Crystal record: Ce4AuAgCu2 (Pmmm)

The starting structure is that of Pr2AgCu (P4/mmm), with Pr replaced by Ce and half of the Ag replaced by Au in one ordered arrangement.

We optimised the atoms and lattice with plane-wave PBE in VASP, keeping the symmetry. For comparison we relaxed it with the machine-learned potential PET-OMat-S.

Computing times, on virtual CPUs of a shared server
Method | k-points | One run
PBE (VASP) | 8×5×5 | 2.8 min on 8 CPUs
PET-OMat-S | n/a | under 1 s on 1 CPU
One run is the wall time to compute the 8-atom cell from scratch, at fixed geometry with those k-points, plus any analysis of its bands, orbitals and charges, which differs between methods.

A machine-learned potential finds that this structure, once disturbed, distorts and gains at least 24 meV per atom. The density of states is a broadened average over interpolated bands, and can be 20% or more from the value at the Fermi level itself.

The crystal is orthorhombic (Pmmm). Its primitive cell in POSCAR format:
Ce4AuAgCu2
1.0
4.224 0 0
0 6.4489 0
0 0 6.5069
Cu Ag Ce Au
2 1 4 1
Direct
0 0 0.5
0 0.5 0.5
0 0 0
0.5 0.7323 0.717
0.5 0.7323 0.283
0.5 0.2677 0.717
0.5 0.2677 0.283
0 0.5 0

Formation energy (eV/atom): PBE gives −0.193, PET-OMat-S gives −0.198
Volume per atom (Å³): PBE gives 22.16, PET-OMat-S gives 21.99
Bulk modulus (GPa): PET-OMat-S gives 66
Density of states at E_F (states/eV per atom): PBE gives 2.38

It has no band gap in PBE, and the states at the Fermi level are mainly Ce f. PBE in the program GPAW has no result, as it didn't converge within the allowed steps. LDA in the program GPAW has no result, as it didn't converge within the allowed steps.

At 0 K, PET-OMat-S finds it unstable, with imaginary vibration at the zone centre (down to 28i cm⁻¹).